Relaxed structures: Mn2Fe2Co

Films of Mn2Fe2Co with (11-20) faces were cut to different thicknesses. Each has the bulk's composition, and bare surfaces. The in-plane lattice was held at the bulk's, and all atoms relaxed.

Mn2Fe2Co (R3m), relaxed in r2SCAN:
{"group": "R3m", "cell": {"a": 2.425, "c": 29.813}, "sites": [["Co", "3a", 0, 0, 0.3995], ["Fe", "3a", 0, 0, 0.601], ["Fe", "3a", 0, 0, 0.9993], ["Mn", "3a", 0, 0, 0.2002], ["Mn", "3a", 0, 0, 0.8001]]}

The (11-20) surface of Mn2Fe2Co (R3m), 3.6 Å film, spin-polarized, relaxed in PBEsol (doubtful):
15
Lattice="10.0083 0.0006 0 -0.5855 4.1509 0 0 0 15.4206" pbc="T T F"
Mn 3.76 1.301 6.371
Mn 5.658 2.876 6.389
Fe 9.658 2.11 6.503
Fe 1.531 3.639 6.542
Co 7.948 0.464 6.575
Fe -0.004 0.053 7.71
Mn 5.891 0.804 7.71
Fe 1.815 1.533 7.71
Co 7.641 2.522 7.71
Mn 3.513 3.368 7.71
Co 7.948 0.464 8.846
Fe 9.658 2.11 8.918
Fe 1.531 3.639 8.879
Mn 3.76 1.301 9.049
Mn 5.658 2.876 9.031

The (11-20) surface of Mn2Fe2Co (R3m), 3.6 Å film, spin-polarized, relaxed in r2SCAN (doubtful):
15
Lattice="10.0353 0.0016 0 -0.5867 4.1592 0 0 0 15.4206" pbc="T T F"
Mn 3.731 1.223 5.808
Mn 5.748 3.077 5.799
Fe -0.275 1.969 6.478
Fe 1.635 3.353 6.455
Co 7.778 0.784 6.578
Mn 5.641 1.173 7.71
Fe 1.979 1.28 7.71
Co 7.47 2.866 7.71
Mn 3.782 3.094 7.71
Fe 9.448 4.059 7.71
Co 7.778 0.784 8.842
Fe -0.275 1.969 8.943
Fe 1.635 3.353 8.966
Mn 3.731 1.223 9.613
Mn 5.748 3.077 9.622

The (11-20) surface of Mn2Fe2Co (R3m), 4.8 Å film, spin-polarized, relaxed in PBEsol (doubtful):
20
Lattice="10.0083 0.0006 0 -0.5855 4.1509 0 0 0 16.631" pbc="T T F"
Mn 3.805 1.119 6.39
Mn 5.603 3.085 6.406
Fe -0.281 2.043 6.527
Co 7.966 0.525 6.621
Fe 1.513 3.639 6.641
Mn 5.826 0.988 7.546
Mn 3.587 3.155 7.575
Fe 1.769 1.6 7.71
Co 7.609 2.564 7.66
Fe 9.424 4.115 7.684
Fe 9.717 2.039 8.947
Fe 1.476 3.676 8.921
Co 7.901 0.489 8.971
Mn 3.879 1.08 9.056
Mn 5.533 3.064 9.084
Fe 1.806 1.563 9.99
Co 7.673 2.601 10.01
Fe -0.574 4.118 10.104
Mn 5.896 1.01 10.225
Mn 3.512 3.194 10.241

The (11-20) surface of Mn2Fe2Co (R3m), 6.1 Å film, spin-polarized, relaxed in PBEsol (doubtful):
25
Lattice="10.0083 0.0006 0 -0.5855 4.1509 0 0 0 17.8413" pbc="T T F"
Mn 5.615 3.036 6.424
Mn 3.803 1.169 6.47
Fe 9.716 2.061 6.475
Co 7.986 0.476 6.586
Fe 1.499 3.683 6.607
Mn 5.867 0.917 7.626
Fe -0.58 4.128 7.639
Fe 1.747 1.64 7.715
Co 7.654 2.52 7.663
Mn 3.55 3.211 7.655
Co 7.925 0.441 8.921
Mn 3.81 1.138 8.921
Fe 9.697 2.06 8.921
Mn 5.579 3.003 8.921
Fe 1.478 3.725 8.921
Fe 1.747 1.64 10.127
Mn 5.867 0.917 10.216
Co 7.654 2.52 10.178
Mn 3.55 3.211 10.186
Fe -0.58 4.128 10.203
Fe 1.499 3.683 11.234
Co 7.986 0.476 11.256
Mn 3.803 1.169 11.372
Fe 9.716 2.061 11.366
Mn 5.615 3.036 11.417

The (11-20) surface of Mn2Fe2Co (R3m), 7.3 Å film, spin-polarized, relaxed in PBEsol (doubtful):
30
Lattice="10.0083 0.0006 0 -0.5855 4.1509 0 0 0 19.0516" pbc="T T F"
Mn 3.797 1.159 6.417
Fe 9.703 2.044 6.401
Mn 5.599 3.012 6.435
Co 7.937 0.466 6.578
Fe 1.468 3.654 6.559
Fe 9.992 0.02 7.64
Mn 5.861 0.911 7.58
Co 7.65 2.539 7.629
Fe 1.818 1.593 7.69
Mn 3.531 3.251 7.695
Co 7.939 0.462 8.929
Mn 3.84 1.191 8.917
Fe -0.294 2.11 8.896
Mn 5.597 2.953 8.917
Fe 1.531 3.697 8.964
Mn 5.89 0.877 10.135
Fe 1.823 1.621 10.088
Co 7.646 2.537 10.123
Mn 3.547 3.266 10.134
Fe -0.001 0.035 10.156
Co 7.943 0.464 11.423
Mn 3.823 1.175 11.357
Fe 9.699 2.096 11.411
Fe 1.525 3.668 11.362
Mn 5.568 2.986 11.472
Fe 1.761 1.578 12.493
Co 7.644 2.541 12.473
Mn 5.892 0.937 12.616
Mn 3.504 3.234 12.635
Fe 9.41 4.119 12.651
